Crystal record: NbNiPt (C2/c)

NbNiPt was modelled from NbPt2 (Immm) by replacing 50% of the Pt by Ni in an ordered pattern.

The geometry is from PBEsol (our DFT code, 420 eV cutoff) under symmetry constraints. Values from the hybrid HSE06 (our DFT code) and the machine-learned potential PET-OMat-S follow a separate relaxation.

Computing times, on virtual CPUs of a shared AMD EPYC server
Method | k-points | One run
PBEsol (our DFT code) | 9×8×9 | 81 s on 1 CPU
r2SCAN (our DFT code) | 9×8×9 | 58 s on 1 CPU
HSE06 (our DFT code) | 7×7×7 | 77 s on 4 CPUs
RPA@r2SCAN (VASP) | n/a | not given
PET-OMat-S | n/a | under 1 s on 1 CPU
One run is the wall time to compute the 6-atom cell from scratch, at fixed geometry with those k-points, plus any analysis of its bands, orbitals and charges, which differs between methods. The RPA's time for a cell covers about twenty starts of its program, on the primitive cell and several k-meshes, which count as one run.

The properties listed below are for a state with no moment on Ni. HSE06 tends to make a metal's bands too wide and its moments too large, so a GGA is often nearer to measurement. The density of states is a broadened average over interpolated bands, and can be 20% or more from the value at the Fermi level itself.

The crystal is monoclinic, C2/c (No. 15), with a = 4.695 Å, b = 8.134 Å, c = 4.741 Å, β = 109.9°. Its sites are Nb 4e (0, 0.246, 3/4); Ni 4e (0, 0.080, 1/4); Pt 4e (0, 0.416, 1/4).

At 0 K, PBEsol finds no imaginary vibration at the zone centre. Its PBEsol energy of mixing from NbPt2 and NbNi2 in the Immm structure is −7 meV/atom. The RPA's numerical error is about 5 meV per atom in a crystal with a clear gap and 15 in one without, or at times three times that, so it doesn't resolve smaller differences. Its formation energies count from magnetic elements whose own energies can be 0.1 to 0.2 eV per atom off. In RPA@r2SCAN (VASP), at the PBEsol geometry and so with some strain energy, this crystal's formation energy from the elements is −0.506 eV/atom, and its energy of mixing from NbPt2 and NbNi2 in the Immm structure is −28.2 meV/atom.

Property | Method and value
Formation energy (eV/atom) | PBEsol gives −0.506, HSE06 gives −0.531, PET-OMat-S gives −0.474
Volume per atom (Å³) | PBEsol gives 14.18, HSE06 gives 14.28, PET-OMat-S gives 14.78
Bulk modulus (GPa) | PBEsol gives 245, HSE06 gives 240, PET-OMat-S gives 211
Density of states within 0.4 eV of E_F (states/eV per atom) | PBEsol gives 0.69, HSE06 gives 0.52
Shear modulus (GPa) | PBEsol gives 91, HSE06 gives 86, PET-OMat-S gives 85
Debye temperature from elasticity (K) | PBEsol gives 358, HSE06 gives 349, PET-OMat-S gives 347

It has no band gap in PBEsol, and the states at the Fermi level are mainly Nb d and Ni d. It has none in HSE06 either.